Crystal record: Pb4Ge2TeSe5 (C2/m)

Pb4Ge2TeSe5 was built from Sn2GeTe3 (Immm) by replacing Sn by Pb, then replacing 83.3% of the Te by Se in an ordered pattern.

Structure relaxed by PBEsol in the program Quantum ESPRESSO. Also run on that structure: the hybrid HSE06 (VASP). Relaxed separately: the machine-learned potential PET-OMAD-S.

Computing times, on virtual CPUs of a shared AMD EPYC server
Method | k-points | One run
PBEsol (Quantum ESPRESSO) | 4×3×4 | 3.5 min on 8 CPUs
r2SCAN (VASP) | 4×3×4 | not given
r2SCAN0 (VASP) | 2×2×2 | not given
HSE06 (VASP) | 2×2×2 | not given
PET-OMAD-S | n/a | under 1 s on 1 CPU
One run is the wall time to compute the 12-atom cell from scratch, at fixed geometry with those k-points, plus any analysis of its bands, orbitals and charges, which differs between methods.

A machine-learned potential finds that this structure, once disturbed, distorts and gains at least 16 meV per atom. Spin-orbit coupling is left out of the properties listed below, though the crystal holds Pb and Te. A review of the runs doubts the volume per atom and band gap from r2SCAN (VASP), as this method may have relaxed the cell to another structure than the given one.

Monoclinic, C2/m (No. 12), with a = 7.300 Å, b = 12.769 Å, c = 7.306 Å, β = 109.6°
Ge 4i (0.245, 0, 0.256)
Pb 8j (0.259, 0.3248, 0.256)
Se 2c (0, 0, 1/2), 4h (0, 0.3551, 1/2), 4g (0, 0.1518, 0)
Te 2b (0, 1/2, 0)

Ge has 5 Se at 2.80 to 2.92 and 1 Te at 3.05 Å.

Method | Band gap (eV) | Formation energy (eV/atom) | Volume per atom (Å³) | Bulk modulus (GPa)
PBEsol | 0.05 | −0.377 | 26.73 | n/a
HSE06 | 0.51 | n/a | n/a | n/a
PET-OMAD-S | n/a | −0.380 | 26.78 | 50

The PBEsol gap is so narrow that the bands may be crossed or inverted. r2SCAN0 typically makes a semiconductor's gap 0.7 eV too wide. The hybrid r2SCAN0 in the program VASP disagrees on the band gap, giving 1.28 eV.

At 0 K, PET-OMAD-S finds it unstable, with imaginary vibration at the zone centre (down to 75i cm⁻¹).